Crystal record: NbWGe2Si2 (Cm)

The starting structure is that of WSi2 (I4/mmm), with 1/2 of the W replaced by Nb and 1/2 of the Si replaced by Ge in one ordered arrangement.

We optimised the atoms and lattice with plane-wave PBEsol in GPAW, keeping the symmetry. For comparison we relaxed it with the machine-learned potential PET-OMAD-S.

Computing times, on virtual CPUs of a shared server
Method | k-points | One run
PBEsol (GPAW) | 12×12×6 | 2.8 min on 4 CPUs
r2SCAN+rVV10 (VASP) | 12×12×6 | not given
PET-OMAD-S | n/a | under 1 s on 1 CPU
One run is the wall time to compute the 6-atom cell from scratch, at fixed geometry with those k-points, plus any analysis of its bands, orbitals and charges, which differs between methods.

The density of states is a broadened average over interpolated bands, and can be 20% or more from the value at the Fermi level itself.

data_NbWGe2Si2
_symmetry_space_group_name_H-M 'Cm'
_symmetry_Int_Tables_number 8
_cell_length_a 8.793
_cell_length_b 3.283
_cell_length_c 6.567
_cell_angle_alpha 90
_cell_angle_beta 111.84
_cell_angle_gamma 90
loop_
_atom_site_label
_atom_site_fract_x
_atom_site_fract_y
_atom_site_fract_z
Si1 0.3369 0 0.1646
Si2 0.3372 0 0.6734
Ge1 0.6665 0 0.3307
Ge2 0.6652 0 0.8341
Nb1 0.9977 0 0.4986
W1 0.9965 0 0.9986

Formation energy (eV/atom): PBEsol gives −0.350, PET-OMAD-S gives −0.340
Volume per atom (Å³): PBEsol gives 14.66, PET-OMAD-S gives 14.64
Bulk modulus (GPa): PET-OMAD-S gives 173
Density of states at E_F (states/eV per atom): PBEsol gives 0.27

It has no band gap in PBEsol, and the states at the Fermi level are mainly Nb d and W d.

At 0 K, PET-OMAD-S finds no imaginary vibration in a supercell of 48 atoms.